TaMo3S5Te3 (Pm)

The starting structure is that of MoS2 (P6_3/mmc), with 1/4 of the Mo replaced by Ta and 3/8 of the S replaced by Te in one ordered arrangement.

How was it computed?
Structure relaxed by PBE+D3(BJ) in the program VASP.

Computing times, on virtual CPUs of a shared server
Method | k-points | One run
PBE+D3(BJ) (VASP) | 5×9×2 | 4.4 min on 1 CPU
r2SCAN+rVV10 (VASP) | 5×9×2 | 7.6 min on 2 CPUs
One run is the wall time to compute the 12-atom cell from scratch, at fixed geometry with those k-points, plus any analysis of its bands, orbitals and charges, which differs between methods.

The density of states is a broadened average over interpolated bands, and can be 20% or more from the value at the Fermi level itself. The formation energy's elemental references include the S8 molecule.

Where are the atoms?
The crystal is monoclinic (Pm). Its primitive cell in POSCAR format:
TaMo3S5Te3
1.0
0 5.734 0.0001
3.2142 0 0
0 0.0732 -13.0388
S Mo Te Ta
5 3 3 1
Direct
0.1671 0 0.6339
0.1662 0 0.8683
0.6704 0.5 0.6333
0.8254 0 0.3712
0.6653 0.5 0.8683
0.3357 0.5 0.7507
0.6705 0.5 0.2548
0.8352 0 0.7513
0.3428 0.5 0.4099
0.337 0.5 0.102
0.8326 0 0.1007
0.1518 0 0.2556

What does the calculation predict?
Property | PBE+D3(BJ)
Formation energy (eV/atom) | −0.682
Volume per atom (Å³) | 20.03
Density of states within 0.4 eV of E_F (states/eV per atom) | 0.31

It has no band gap in PBE+D3(BJ), and the states at the Fermi level are mainly Te p, Mo d and Ta d.